Relaxed structures: Cu3Sn

In Cu3Sn, every Sn atom was replaced by Rh or Sb. Each began in the structure of Cu3Sn, and the atoms and the lattice relaxed within its symmetry.

Cu3Sn (P63/mmc), relaxed in MS1 (VASP):
{"group": "P6_3/mmc", "cell": {"a": 5.49, "c": 4.211}, "sites": [["Cu", "6h", 0.1556, 0.3111, 0.75], ["Sn", "2c", "1/3", "2/3", 0.25]]}

Cu3Rh (P63/mmc), relaxed in MS1 (VASP):
{"group": "P6_3/mmc", "cell": {"a": 5.146, "c": 4.18}, "sites": [["Cu", "6h", 0.1649, 0.3298, 0.75], ["Rh", "2c", "1/3", "2/3", 0.25]]}

Cu3Sb (P63/mmc), relaxed in MS1 (VASP):
{"group": "P6_3/mmc", "cell": {"a": 5.567, "c": 4.23}, "sites": [["Cu", "6h", 0.1525, 0.305, 0.75], ["Sb", "2c", "1/3", "2/3", 0.25]]}

Cu3Sb (P63/mmc), relaxed in r2SCAN+SOC (our DFT code):
{"group": "P6_3/mmc", "cell": {"a": 5.641, "c": 4.231}, "sites": [["Cu", "6h", 0.151, 0.302, 0.75], ["Sb", "2c", "1/3", "2/3", 0.25]]}
